Orthorhombic Pb3Si2C3 from first principles

This crystal was modelled from Ge3Si2C3 (Fmm2; itself made from C by substitution) by replacing Ge by Pb.

Method
Structure relaxed by PBEsol in the program GPAW. Relaxed separately: the machine-learned potential MACE-MPA-0 and r2SCAN (VASP).

Computing times, on virtual CPUs of a shared Intel Xeon server
Method | k-points | One run
PBEsol (GPAW) | 9×9×9 | 3.2 min on 6 CPUs
r2SCAN (VASP) | 9×9×9 | not given
OFR2 (VASP) | 9×9×9 | not given
HSE06 (VASP) | 5×5×5 | not given
MACE-MPA-0 | n/a | under 1 s on 1 CPU
One run is the wall time to compute the 8-atom cell from scratch, at fixed geometry with those k-points, plus any analysis of its bands, orbitals and charges, which differs between methods.

The cell's proportions changed by 48% as it relaxed. A machine-learned potential finds that this structure, once disturbed, distorts and gains at least 71 meV per atom. The formation energy's elemental references include diamond-cubic C. The density of states is a broadened average over interpolated bands, and can be 20% or more from the value at the Fermi level itself.

Properties
Property | PBEsol | MACE-MPA-0 | r2SCAN
Formation energy (eV/atom) | 0.799 | 0.643 | 0.723
Volume per atom (Å³) | 19.13 | 20.49 | 19.71
Density of states at E_F (states/eV per atom) | 0.53 | n/a | 0.57

It has no band gap in PBEsol, and the states at the Fermi level are mainly C p and Pb p. Local-orbital vdW-DF2 in the program SIESTA disagrees on the volume per atom, giving 22.97 Å³.

Stability
At 0 K, MACE-MPA-0 finds it unstable, with imaginary vibration at the zone centre (down to 120i cm⁻¹). In PBEsol it is unstable against its elements.

Structure
The crystal is orthorhombic (Fmm2). Its primitive cell in JSON:
{"lattice_angstrom": [[0.0, 3.7941, 6.4816], [3.1115, 0.0, 6.4816], [3.1115, 3.7941, 0.0]], "species": ["C", "C", "C", "Si", "Si", "Pb", "Pb", "Pb"], "fractional": [[0.0669, 0.0669, 0.9331], [0.2184, 0.2184, 0.2816], [0.7184, 0.7184, 0.7816], [0.9505, 0.3439, 0.6561], [0.3439, 0.9505, 0.0495], [0.5948, 0.0694, 0.4052], [0.5376, 0.5376, 0.4624], [0.0694, 0.5948, 0.9306]]}